Relaxed structures: V2Ru3Ir3

Shear strain was applied to V2Ru3Ir3 between [0001] and [11-20]. The strain is the decrease of the right angle between them, in hundredths of a radian. Indices refer to the conventional cell of the ordered crystal (R-3m). On the cubic axes of the simpler crystal in which Ru and Ir aren't told apart, [0001] is of the type <111> and [11-20] is of the type <110>. Only the atoms relaxed in the strained cells.

V2Ru3Ir3 (R-3m), relaxed in r2SCAN (our DFT code):
{"group": "R-3m", "cell": {"a": 5.357, "c": 13.156}, "sites": [["Ir", "9d", 0, 0.5, 0.5], ["Ru", "9e", 0, 0.5, 0], ["V", "3a", 0, 0, 0], ["V", "3b", 0, 0, 0.5]]}

V2Ru3Ir3 (R-3m), relaxed in PBEsol (Quantum ESPRESSO):
{"group": "R-3m", "cell": {"a": 5.334, "c": 13.092}, "sites": [["Ir", "9d", 0, 0.5, 0.5], ["Ru", "9e", 0, 0.5, 0], ["V", "3a", 0, 0, 0], ["V", "3b", 0, 0, 0.5]]}

V2Ru3Ir3 (R-3m), relaxed in SOGGA (VASP):
{"group": "R-3m", "cell": {"a": 5.321, "c": 13.063}, "sites": [["Ir", "9d", 0, 0.5, 0.5], ["Ru", "9e", 0, 0.5, 0], ["V", "3a", 0, 0, 0], ["V", "3b", 0, 0, 0.5]]}

V2Ru3Ir3 (R-3m), relaxed in r2SCAN+SOC (our DFT code):
{"group": "R-3m", "cell": {"a": 5.357, "c": 13.157}, "sites": [["Ir", "9d", 0, 0.5, 0.5], ["Ru", "9e", 0, 0.5, 0], ["V", "3a", 0, 0, 0], ["V", "3b", 0, 0, 0.5]]}

V2Ru3Ir3 (R-3m), relaxed in HSE06 (our DFT code):
{"group": "R-3m", "cell": {"a": 5.326, "c": 13.084}, "sites": [["Ir", "9d", 0, 0.5, 0.5], ["Ru", "9e", 0, 0.5, 0], ["V", "3a", 0, 0, 0], ["V", "3b", 0, 0, 0.5]]}

V2Ru3Ir3 (R-3m), relaxed in HSE12s (our DFT code):
{"group": "R-3m", "cell": {"a": 5.309, "c": 13.044}, "sites": [["Ir", "9d", 0, 0.5, 0.5], ["Ru", "9e", 0, 0.5, 0], ["V", "3a", 0, 0, 0], ["V", "3b", 0, 0, 0.5]]}

V2Ru3Ir3 (R-3m), relaxed in optB88-vdW (SIESTA):
{"group": "R-3m", "cell": {"a": 5.404, "c": 13.254}, "sites": [["Ir", "9d", 0, 0.5, 0.5], ["Ru", "9e", 0, 0.5, 0], ["V", "3a", 0, 0, 0], ["V", "3b", 0, 0, 0.5]]}

V2Ru3Ir3 (R-3m), +1.8% shear strain between [0001] and [11-20], relaxed in r2SCAN (our DFT code):
{"group": "P-1", "cell": {"a": 5.327, "b": 5.357, "c": 5.357, "alpha": 60.0, "beta": 89.58, "gamma": 60.3}, "sites": [["Ir", "1d", 0.5, 0, 0], ["Ir", "1e", 0.5, 0.5, 0], ["Ir", "1h", 0.5, 0.5, 0.5], ["Ru", "1b", 0, 0, 0.5], ["Ru", "1c", 0, 0.5, 0], ["Ru", "1g", 0, 0.5, 0.5], ["V", "1a", 0, 0, 0], ["V", "1f", 0.5, 0, 0.5]]}

V2Ru3Ir3 (R-3m), +1.8% shear strain between [0001] and [11-20], relaxed in PBEsol (Quantum ESPRESSO):
{"group": "P-1", "cell": {"a": 5.302, "b": 5.334, "c": 5.334, "alpha": 60.0, "beta": 60.29, "gamma": 89.58}, "sites": [["Ir", "1d", 0.5, 0, 0], ["Ir", "1f", 0.5, 0, 0.5], ["Ir", "1h", 0.5, 0.5, 0.5], ["Ru", "1b", 0, 0, 0.5], ["Ru", "1c", 0, 0.5, 0], ["Ru", "1g", 0, 0.5, 0.5], ["V", "1a", 0, 0, 0], ["V", "1e", 0.5, 0.5, 0]]}

V2Ru3Ir3 (R-3m), +1.8% shear strain between [0001] and [11-20], relaxed in SOGGA (VASP):
{"group": "P-1", "cell": {"a": 5.29, "b": 5.321, "c": 5.321, "alpha": 60.0, "beta": 60.29, "gamma": 89.58}, "sites": [["Ir", "1d", 0.5, 0, 0], ["Ir", "1f", 0.5, 0, 0.5], ["Ir", "1h", 0.5, 0.5, 0.5], ["Ru", "1b", 0, 0, 0.5], ["Ru", "1c", 0, 0.5, 0], ["Ru", "1g", 0, 0.5, 0.5], ["V", "1a", 0, 0, 0], ["V", "1e", 0.5, 0.5, 0]]}

V2Ru3Ir3 (R-3m), +1.8% shear strain between [0001] and [11-20], relaxed in HSE06 (our DFT code):
{"group": "P-1", "cell": {"a": 5.297, "b": 5.326, "c": 5.326, "alpha": 60.0, "beta": 89.58, "gamma": 60.31}, "sites": [["Ir", "1d", 0.5, 0, 0], ["Ir", "1e", 0.5, 0.5, 0], ["Ir", "1h", 0.5, 0.5, 0.5], ["Ru", "1b", 0, 0, 0.5], ["Ru", "1c", 0, 0.5, 0], ["Ru", "1g", 0, 0.5, 0.5], ["V", "1a", 0, 0, 0], ["V", "1f", 0.5, 0, 0.5]]}

V2Ru3Ir3 (R-3m), +1.8% shear strain between [0001] and [11-20], relaxed in HSE12s (our DFT code):
{"group": "P-1", "cell": {"a": 5.281, "b": 5.309, "c": 5.309, "alpha": 60.0, "beta": 60.31, "gamma": 89.58}, "sites": [["Ir", "1d", 0.5, 0, 0], ["Ir", "1f", 0.5, 0, 0.5], ["Ir", "1h", 0.5, 0.5, 0.5], ["Ru", "1b", 0, 0, 0.5], ["Ru", "1c", 0, 0.5, 0], ["Ru", "1g", 0, 0.5, 0.5], ["V", "1a", 0, 0, 0], ["V", "1e", 0.5, 0.5, 0]]}

V2Ru3Ir3 (R-3m), +3.6% shear strain between [0001] and [11-20], relaxed in r2SCAN (our DFT code):
{"group": "P-1", "cell": {"a": 5.288, "b": 5.357, "c": 5.357, "alpha": 60.01, "beta": 89.15, "gamma": 60.55}, "sites": [["Ir", "1d", 0.5, 0, 0], ["Ir", "1e", 0.5, 0.5, 0], ["Ir", "1h", 0.5, 0.5, 0.5], ["Ru", "1b", 0, 0, 0.5], ["Ru", "1c", 0, 0.5, 0], ["Ru", "1g", 0, 0.5, 0.5], ["V", "1a", 0, 0, 0], ["V", "1f", 0.5, 0, 0.5]]}

V2Ru3Ir3 (R-3m), +3.6% shear strain between [0001] and [11-20], relaxed in PBEsol (Quantum ESPRESSO):
{"group": "P-1", "cell": {"a": 5.263, "b": 5.334, "c": 5.334, "alpha": 60.01, "beta": 60.54, "gamma": 89.15}, "sites": [["Ir", "1d", 0.5, 0, 0], ["Ir", "1f", 0.5, 0, 0.5], ["Ir", "1h", 0.5, 0.5, 0.5], ["Ru", "1b", 0, 0, 0.5], ["Ru", "1c", 0, 0.5, 0], ["Ru", "1g", 0, 0.5, 0.5], ["V", "1a", 0, 0, 0], ["V", "1e", 0.5, 0.5, 0]]}

V2Ru3Ir3 (R-3m), +3.6% shear strain between [0001] and [11-20], relaxed in SOGGA (VASP):
{"group": "P-1", "cell": {"a": 5.251, "b": 5.322, "c": 5.322, "alpha": 60.01, "beta": 60.54, "gamma": 89.15}, "sites": [["Ir", "1d", 0.5, 0, 0], ["Ir", "1f", 0.5, 0, 0.5], ["Ir", "1h", 0.5, 0.5, 0.5], ["Ru", "1b", 0, 0, 0.5], ["Ru", "1c", 0, 0.5, 0], ["Ru", "1g", 0, 0.5, 0.5], ["V", "1a", 0, 0, 0], ["V", "1e", 0.5, 0.5, 0]]}

V2Ru3Ir3 (R-3m), +3.6% shear strain between [0001] and [11-20], relaxed in HSE06 (our DFT code):
{"group": "P-1", "cell": {"a": 5.258, "b": 5.326, "c": 5.326, "alpha": 60.01, "beta": 89.15, "gamma": 60.56}, "sites": [["Ir", "1d", 0.5, 0, 0], ["Ir", "1e", 0.5, 0.5, 0], ["Ir", "1h", 0.5, 0.5, 0.5], ["Ru", "1b", 0, 0, 0.5], ["Ru", "1c", 0, 0.5, 0], ["Ru", "1g", 0, 0.5, 0.5], ["V", "1a", 0, 0, 0], ["V", "1f", 0.5, 0, 0.5]]}

V2Ru3Ir3 (R-3m), +3.6% shear strain between [0001] and [11-20], relaxed in HSE12s (our DFT code):
{"group": "P-1", "cell": {"a": 5.242, "b": 5.309, "c": 5.309, "alpha": 60.01, "beta": 60.56, "gamma": 89.15}, "sites": [["Ir", "1d", 0.5, 0, 0], ["Ir", "1f", 0.5, 0, 0.5], ["Ir", "1h", 0.5, 0.5, 0.5], ["Ru", "1b", 0, 0, 0.5], ["Ru", "1c", 0, 0.5, 0], ["Ru", "1g", 0, 0.5, 0.5], ["V", "1a", 0, 0, 0], ["V", "1e", 0.5, 0.5, 0]]}

V2Ru3Ir3 (R-3m), +5.4% shear strain between [0001] and [11-20], relaxed in r2SCAN (our DFT code):
{"group": "P-1", "cell": {"a": 5.249, "b": 5.358, "c": 5.358, "alpha": 60.02, "beta": 88.72, "gamma": 60.79}, "sites": [["Ir", "1d", 0.5, 0, 0], ["Ir", "1e", 0.5, 0.5, 0], ["Ir", "1h", 0.5, 0.5, 0.5], ["Ru", "1b", 0, 0, 0.5], ["Ru", "1c", 0, 0.5, 0], ["Ru", "1g", 0, 0.5, 0.5], ["V", "1a", 0, 0, 0], ["V", "1f", 0.5, 0, 0.5]]}

V2Ru3Ir3 (R-3m), +5.4% shear strain between [0001] and [11-20], relaxed in PBEsol (Quantum ESPRESSO):
{"group": "P-1", "cell": {"a": 5.224, "b": 5.334, "c": 5.334, "alpha": 60.02, "beta": 60.78, "gamma": 88.72}, "sites": [["Ir", "1d", 0.5, 0, 0], ["Ir", "1f", 0.5, 0, 0.5], ["Ir", "1h", 0.5, 0.5, 0.5], ["Ru", "1b", 0, 0, 0.5], ["Ru", "1c", 0, 0.5, 0], ["Ru", "1g", 0, 0.5, 0.5], ["V", "1a", 0, 0, 0], ["V", "1e", 0.5, 0.5, 0]]}

V2Ru3Ir3 (R-3m), +5.4% shear strain between [0001] and [11-20], relaxed in SOGGA (VASP):
{"group": "P-1", "cell": {"a": 5.212, "b": 5.322, "c": 5.322, "alpha": 60.02, "beta": 60.79, "gamma": 88.72}, "sites": [["Ir", "1d", 0.5, 0, 0], ["Ir", "1f", 0.5, 0, 0.5], ["Ir", "1h", 0.5, 0.5, 0.5], ["Ru", "1b", 0, 0, 0.5], ["Ru", "1c", 0, 0.5, 0], ["Ru", "1g", 0, 0.5, 0.5], ["V", "1a", 0, 0, 0], ["V", "1e", 0.5, 0.5, 0]]}

V2Ru3Ir3 (R-3m), +5.4% shear strain between [0001] and [11-20], relaxed in r2SCAN+SOC (our DFT code):
{"group": "P-1", "cell": {"a": 5.249, "b": 5.357, "c": 5.357, "alpha": 60.02, "beta": 88.72, "gamma": 60.8}, "sites": [["Ir", "1d", 0.5, 0, 0], ["Ir", "1e", 0.5, 0.5, 0], ["Ir", "1h", 0.5, 0.5, 0.5], ["Ru", "1b", 0, 0, 0.5], ["Ru", "1c", 0, 0.5, 0], ["Ru", "1g", 0, 0.5, 0.5], ["V", "1a", 0, 0, 0], ["V", "1f", 0.5, 0, 0.5]]}

V2Ru3Ir3 (R-3m), +5.4% shear strain between [0001] and [11-20], relaxed in HSE06 (our DFT code):
{"group": "P-1", "cell": {"a": 5.219, "b": 5.326, "c": 5.326, "alpha": 60.02, "beta": 88.72, "gamma": 60.8}, "sites": [["Ir", "1d", 0.5, 0, 0], ["Ir", "1e", 0.5, 0.5, 0], ["Ir", "1h", 0.5, 0.5, 0.5], ["Ru", "1b", 0, 0, 0.5], ["Ru", "1c", 0, 0.5, 0], ["Ru", "1g", 0, 0.5, 0.5], ["V", "1a", 0, 0, 0], ["V", "1f", 0.5, 0, 0.5]]}

V2Ru3Ir3 (R-3m), +5.4% shear strain between [0001] and [11-20], relaxed in HSE12s (our DFT code):
{"group": "P-1", "cell": {"a": 5.203, "b": 5.31, "c": 5.31, "alpha": 60.02, "beta": 60.81, "gamma": 88.72}, "sites": [["Ir", "1d", 0.5, 0, 0], ["Ir", "1f", 0.5, 0, 0.5], ["Ir", "1h", 0.5, 0.5, 0.5], ["Ru", "1b", 0, 0, 0.5], ["Ru", "1c", 0, 0.5, 0], ["Ru", "1g", 0, 0.5, 0.5], ["V", "1a", 0, 0, 0], ["V", "1e", 0.5, 0.5, 0]]}

V2Ru3Ir3 (R-3m), +5.4% shear strain between [0001] and [11-20], relaxed in optB88-vdW (SIESTA):
{"group": "P-1", "cell": {"a": 5.29, "b": 5.404, "c": 5.404, "alpha": 60.02, "beta": 88.72, "gamma": 60.77}, "sites": [["Ir", "1d", 0.5, 0, 0], ["Ir", "1e", 0.5, 0.5, 0], ["Ir", "1h", 0.5, 0.5, 0.5], ["Ru", "1b", 0, 0, 0.5], ["Ru", "1c", 0, 0.5, 0], ["Ru", "1g", 0, 0.5, 0.5], ["V", "1a", 0, 0, 0], ["V", "1f", 0.5, 0, 0.5]]}
